Relaxed structures: CsI

Films of CsI with (110) faces were cut to different thicknesses. Each has the bulk's composition, and bare surfaces. The in-plane lattice was held at the bulk's, and all atoms relaxed.

The (110) surface of CsI (Pm-3m), 6.6 Å film, relaxed in PBE (GPAW):
4
Lattice="4.669 0 0 0 6.603 0 0 0 16.3023" pbc="T T F"
I 2.335 0 6.512
Cs 0 3.302 6.624
Cs 0 0 9.678
I 2.335 3.302 9.791

The (110) surface of CsI (Pm-3m), 9.9 Å film, relaxed in PBE (GPAW):
6
Lattice="4.669 0 0 0 6.603 0 0 0 19.6046" pbc="T T F"
I 2.335 0 6.517
Cs 0 3.302 6.592
Cs 0 0 9.802
I 2.335 3.302 9.802
Cs 0 3.302 13.013
I 2.335 0 13.087

The (110) surface of CsI (Pm-3m), 13.2 Å film, relaxed in PBE (GPAW):
8
Lattice="4.669 0 0 0 6.603 0 0 0 22.9069" pbc="T T F"
I 2.335 0 6.515
Cs 0 3.302 6.601
Cs 0 0 9.772
I 2.335 3.302 9.803
I 2.335 0 13.103
Cs 0 3.302 13.135
Cs 0 0 16.306
I 2.335 3.302 16.392

The (110) surface of CsI (Pm-3m), 16.5 Å film, relaxed in PBE (GPAW):
10
Lattice="4.669 0 0 0 6.603 0 0 0 26.2093" pbc="T T F"
I 2.335 0 6.515
Cs 0 3.302 6.597
Cs 0 0 9.779
I 2.335 3.302 9.801
I 2.335 0 13.105
Cs 0 3.302 13.105
Cs 0 0 16.431
I 2.335 3.302 16.408
Cs 0 3.302 19.612
I 2.335 0 19.694
